Relaxed structures: InGa4BP6

One point defect at a time was put into InGa4BP6: P vacancy (site 4 of 6); P vacancy (site 6 of 6); Ga vacancy (site 2 of 4). The perfect cell has 24 atoms. Its lattice was held, and the atoms relaxed.

InGa4BP6 (P1), relaxed in r2SCAN:
24
Lattice="0 7.612 0 2.2029 3.806 -6.2379 -9.9221 -1.903 -0.0032" pbc="T T T"
In 2.149 3.805 -6.177
In 2.149 7.611 -6.177
P -5.415 1.902 -5.423
P -5.415 5.708 -5.423
B -1.495 3.807 -5.125
B -1.495 7.613 -5.125
P 0.393 3.807 -4.428
P 0.393 7.613 -4.428
Ga -5.043 3.806 -4.154
Ga -5.043 7.612 -4.154
P -2.797 3.806 -3.534
P -2.797 7.612 -3.534
Ga 1.038 5.71 -3.191
Ga 1.038 9.516 -3.191
P -6.595 3.806 -2.376
P -6.595 7.612 -2.376
Ga -2.582 1.903 -2.107
Ga -2.582 5.709 -2.107
P -0.395 1.902 -1.417
P -0.395 5.708 -1.417
Ga -6.171 1.903 -1.018
Ga -6.171 5.709 -1.018
P -3.966 1.902 -0.052
P -3.966 5.708 -0.052

InGa4BP6 (P1), relaxed in PBEsol:
24
Lattice="0 7.5769 0 2.1959 3.7885 -6.2138 -9.8916 -1.8942 -0.0036" pbc="T T T"
In 2.139 3.788 -6.145
In 2.139 7.576 -6.145
P -5.401 1.893 -5.403
P -5.401 5.682 -5.403
B -1.496 3.789 -5.116
B -1.496 7.578 -5.116
P 0.378 3.79 -4.413
P 0.378 7.578 -4.413
Ga -5.024 3.788 -4.135
Ga -5.024 7.576 -4.135
P -2.78 3.788 -3.528
P -2.78 7.576 -3.528
Ga 1.039 5.684 -3.183
Ga 1.039 9.473 -3.183
P -6.575 3.789 -2.369
P -6.575 7.578 -2.369
Ga -2.576 1.894 -2.097
Ga -2.576 5.682 -2.097
P -0.391 1.893 -1.41
P -0.391 5.682 -1.41
Ga -6.15 1.895 -1.013
Ga -6.15 5.683 -1.013
P -3.951 1.893 -0.04
P -3.951 5.682 -0.04

A neutral P vacancy (site 4 of 6) in InGa4BP6 (P1), 24-atom cell, spin-polarized, relaxed in r2SCAN (doubtful: the result may have an error that comes from the set-up or the analysis):
23
Lattice="0 7.612 0 2.2029 3.806 -6.2379 -9.9221 -1.903 -0.0032" pbc="T T T"
In 1.769 3.808 -5.517
P -5.525 1.92 -5.431
B -1.884 3.803 -5.375
P -5.419 5.7 -5.437
B -1.458 7.601 -5.086
P 0.443 7.6 -4.512
Ga -5.03 3.793 -4.163
Ga -5.033 7.631 -4.203
P -2.716 3.808 -3.583
P -2.779 7.609 -3.585
Ga 1.127 5.736 -3.204
Ga 1.117 9.472 -3.218
P -6.538 7.596 -2.381
P -6.523 3.838 -2.335
Ga -2.466 1.861 -2.156
Ga -2.476 5.753 -2.147
P -0.314 1.713 -1.361
P -0.315 5.893 -1.352
Ga -6.181 1.89 -1.03
Ga -6.219 5.736 -0.981
P -3.939 1.825 -0.095
In -0.046 3.8 -0.11
P -3.942 5.797 -0.071

A neutral P vacancy (site 4 of 6) in InGa4BP6 (P1), 24-atom cell, spin-polarized, relaxed in PBEsol (doubtful: the result may have an error that comes from the set-up or the analysis):
23
Lattice="0 7.5769 0 2.1959 3.7885 -6.2138 -9.8916 -1.8942 -0.0036" pbc="T T T"
In 1.722 3.793 -5.454
P -5.538 1.913 -5.425
B -1.854 3.785 -5.353
P -5.406 5.671 -5.418
B -1.46 7.569 -5.095
P 0.433 7.566 -4.513
Ga -5.007 3.769 -4.152
Ga -5.016 7.602 -4.195
P -2.692 3.787 -3.574
P -2.765 7.575 -3.585
Ga 1.121 5.728 -3.177
Ga 1.113 9.429 -3.204
P -6.512 7.561 -2.376
P -6.502 3.82 -2.33
Ga -2.455 1.851 -2.145
Ga -2.473 5.724 -2.139
P -0.305 1.671 -1.342
P -0.316 5.895 -1.326
Ga -6.155 1.879 -1.025
Ga -6.197 5.71 -0.972
P -3.917 1.824 -0.088
In -0.046 3.777 -0.127
P -3.923 5.755 -0.063

A neutral P vacancy (site 6 of 6) in InGa4BP6 (P1), 24-atom cell, relaxed in r2SCAN:
23
Lattice="0 7.612 0 2.2029 3.806 -6.2379 -9.9221 -1.903 -0.0032" pbc="T T T"
P -1.737 5.695 -6.219
P -5.563 1.962 -5.506
P -5.414 5.668 -5.417
B -1.47 3.798 -5.067
B -1.487 7.588 -5.094
P 0.441 3.816 -4.47
P 0.415 7.604 -4.423
Ga -5.134 7.66 -4.212
Ga -5.009 3.753 -4.124
P -2.725 3.731 -3.452
P -2.798 7.6 -3.526
Ga 1.012 5.694 -3.151
Ga 1.027 9.532 -3.192
P -6.585 3.802 -2.357
P -6.604 7.612 -2.36
Ga -2.561 5.684 -2.087
Ga -2.409 1.807 -1.976
P -0.377 5.743 -1.32
Ga -6.15 1.903 -1.005
Ga -6.178 5.707 -0.991
In -0.221 0.47 -0.282
In -0.078 3.556 -0.089
P -3.968 5.696 -0.026

A neutral P vacancy (site 6 of 6) in InGa4BP6 (P1), 24-atom cell, relaxed in PBEsol:
23
Lattice="0 7.5769 0 2.1959 3.7885 -6.2138 -9.8916 -1.8942 -0.0036" pbc="T T T"
P -1.722 5.67 -6.188
P -5.556 1.953 -5.488
P -5.397 5.638 -5.394
B -1.469 3.784 -5.062
B -1.487 7.552 -5.086
P 0.431 3.797 -4.462
P 0.403 7.573 -4.412
Ga -5.124 7.627 -4.19
Ga -4.986 3.731 -4.102
P -2.783 7.568 -3.522
P -2.703 3.714 -3.447
Ga 0.994 1.914 -3.15
Ga 1.01 5.668 -3.149
P -6.567 3.785 -2.35
P -6.596 7.577 -2.346
Ga -2.556 5.661 -2.08
Ga -2.37 1.802 -1.963
P -0.372 5.716 -1.313
Ga -6.124 1.894 -1
Ga -6.156 5.68 -0.985
In -0.22 0.467 -0.279
In -0.078 3.531 -0.091
P -3.952 5.671 -0.016

A neutral Ga vacancy (site 2 of 4) in InGa4BP6 (P1), 24-atom cell, relaxed in r2SCAN:
23
Lattice="0 7.612 0 2.2029 3.806 -6.2379 -9.9221 -1.903 -0.0032" pbc="T T T"
In -7.69 1.929 -6.16
In -7.63 5.667 -6.103
P -5.36 2.059 -5.256
B -1.504 3.818 -5.188
P -5.297 5.519 -5.231
B -1.481 7.618 -5.166
P 0.382 3.818 -4.451
P 0.403 7.603 -4.44
Ga -5.061 7.606 -4.181
P -2.879 3.83 -3.7
P -2.782 7.619 -3.565
Ga 1.035 5.703 -3.158
Ga 1.039 9.521 -3.2
P -6.645 3.799 -2.368
P -6.604 7.608 -2.361
Ga -2.631 1.955 -2.188
Ga -2.614 5.679 -2.169
P -0.426 1.93 -1.436
P -0.415 5.673 -1.373
Ga -6.223 1.91 -0.982
Ga -6.238 5.693 -0.978
P -3.969 1.923 -0.106
P -3.977 5.701 -0.098

A neutral Ga vacancy (site 2 of 4) in InGa4BP6 (P1), 24-atom cell, relaxed in PBEsol:
23
Lattice="0 7.5769 0 2.1959 3.7885 -6.2138 -9.8916 -1.8942 -0.0036" pbc="T T T"
In -7.656 1.926 -6.119
In -7.573 5.63 -6.053
P -5.331 2.114 -5.19
B -1.515 3.805 -5.191
B -1.48 7.585 -5.163
P -5.245 5.408 -5.15
P 0.354 3.804 -4.438
P 0.392 7.567 -4.43
Ga -5.048 7.567 -4.185
P -2.918 3.822 -3.727
P -2.764 7.586 -3.564
Ga 1.035 9.479 -3.194
Ga 1.044 5.677 -3.15
P -6.592 3.779 -2.402
P -6.587 7.572 -2.358
Ga -2.638 1.962 -2.189
Ga -2.599 5.646 -2.161
P -0.431 1.927 -1.428
P -0.396 5.639 -1.351
Ga -6.221 1.905 -0.97
Ga -6.236 5.659 -0.969
P -3.961 1.917 -0.102
P -3.968 5.678 -0.093
